Relaxed structures: HfGe4SiN8

One point defect at a time was put into HfGe4SiN8: N vacancy (next to 4 Ge); N vacancy (next to 1 Si). The perfect cell has 28 atoms. Its lattice was held, and the atoms relaxed.

A neutral N vacancy (next to 4 Ge) in HfGe4SiN8 (R3m), 28-atom cell, relaxed in r2SCAN:
27
Lattice="2.9438 5.0988 0 5.8876 0 0 -2.9438 1.6996 -9.5935" pbc="T T T"
N -1.531 2.515 -9.137
N 1.531 2.515 -9.137
N 2.944 5.099 -9.099
N 0 5.167 -9.137
Ge 0 3.399 -8.386
Hf 2.944 1.7 -7.757
Si 2.944 5.099 -7.154
N 2.944 3.438 -6.553
N 1.505 5.929 -6.553
N 4.382 5.929 -6.553
Ge 1.483 2.543 -5.326
Ge 4.405 2.543 -5.326
Ge 5.888 5.111 -5.326
N 2.944 1.7 -4.274
N 0 1.766 -4.31
N 1.415 4.216 -4.31
N 4.473 4.216 -4.31
Ge 2.944 5.099 -3.646
Hf 5.888 3.399 -2.873
Si 2.944 1.7 -2.304
N 1.505 2.53 -1.776
N 4.382 2.53 -1.776
N 5.888 5.137 -1.776
N 2.944 5.099 -1.704
Ge 5.888 1.672 -0.577
Ge 4.392 4.263 -0.577
Ge 7.384 4.263 -0.577

A neutral N vacancy (next to 4 Ge) in HfGe4SiN8 (R3m), 28-atom cell, relaxed in PBEsol:
27
Lattice="2.9496 5.1088 0 5.8992 0 0 -2.9496 1.7029 -9.5798" pbc="T T T"
N -1.533 2.521 -9.113
N 1.533 2.521 -9.113
N 2.95 5.109 -9.085
N 0 5.175 -9.113
Ge 0 3.406 -8.354
Hf 2.95 1.703 -7.734
Si 2.95 5.109 -7.156
N 2.95 3.447 -6.553
N 1.51 5.94 -6.553
N 4.389 5.94 -6.553
Ge 1.487 2.547 -5.321
Ge 4.412 2.547 -5.321
Ge 5.899 5.123 -5.321
N 2.95 1.703 -4.265
N 0 1.777 -4.307
N 1.411 4.221 -4.307
N 4.488 4.221 -4.307
Ge 2.95 5.109 -3.647
Hf 5.899 3.406 -2.854
Si 2.95 1.703 -2.311
N 1.51 2.534 -1.78
N 4.389 2.534 -1.78
N 5.899 5.149 -1.78
N 2.95 5.109 -1.698
Ge 5.899 1.674 -0.572
Ge 4.399 4.272 -0.572
Ge 7.399 4.272 -0.572

A neutral N vacancy (next to 1 Si) in HfGe4SiN8 (R3m), 28-atom cell, relaxed in r2SCAN:
27
Lattice="2.9438 5.0988 0 5.8876 0 0 -2.9438 1.6996 -9.5935" pbc="T T T"
N 1.483 2.543 -9.089
N -1.571 2.581 -9.144
N -0.077 5.169 -9.144
N 2.838 5.16 -8.969
Ge -0.044 3.425 -8.469
Hf 2.989 1.674 -7.72
Si 2.94 5.101 -7.111
N 0.019 3.388 -6.481
N 2.967 3.421 -6.55
N 1.51 5.927 -6.516
N 4.409 5.918 -6.55
Ge 1.498 2.534 -5.412
Ge 4.476 2.543 -5.353
Ge 5.923 5.05 -5.353
N 0.069 1.729 -4.277
N 3.016 1.658 -4.348
N 1.481 4.175 -4.277
N 4.57 4.16 -4.233
Ge 3.014 5.058 -3.652
Hf 6.073 3.292 -2.835
Si 2.942 1.701 -2.461
N 4.346 2.581 -1.791
N 5.826 5.144 -1.791
N 2.889 5.131 -1.714
Ge 4.313 4.308 -0.685
Ge 5.786 1.78 -0.511
Ge 7.239 4.297 -0.511

A neutral N vacancy (next to 1 Si) in HfGe4SiN8 (R3m), 28-atom cell, relaxed in PBEsol:
27
Lattice="2.9496 5.1088 0 5.8992 0 0 -2.9496 1.7029 -9.5798" pbc="T T T"
N 1.492 2.544 -9.078
N -1.572 2.581 -9.126
N -0.071 5.18 -9.126
N 2.846 5.169 -8.964
Ge -0.04 3.429 -8.457
Hf 2.993 1.678 -7.696
Si 2.946 5.111 -7.106
N 0.02 3.394 -6.471
N 2.974 3.429 -6.548
N 1.515 5.937 -6.51
N 4.416 5.928 -6.548
Ge 1.5 2.54 -5.4
Ge 4.485 2.549 -5.345
Ge 5.934 5.059 -5.345
N 0.069 1.737 -4.264
N 3.017 1.664 -4.343
N 1.48 4.181 -4.264
N 4.58 4.168 -4.221
Ge 3.018 5.069 -3.644
Hf 6.072 3.306 -2.819
Si 2.93 1.714 -2.458
N 4.347 2.586 -1.803
N 5.833 5.16 -1.803
N 2.896 5.14 -1.706
Ge 4.331 4.311 -0.673
Ge 5.806 1.774 -0.518
Ge 7.266 4.303 -0.518
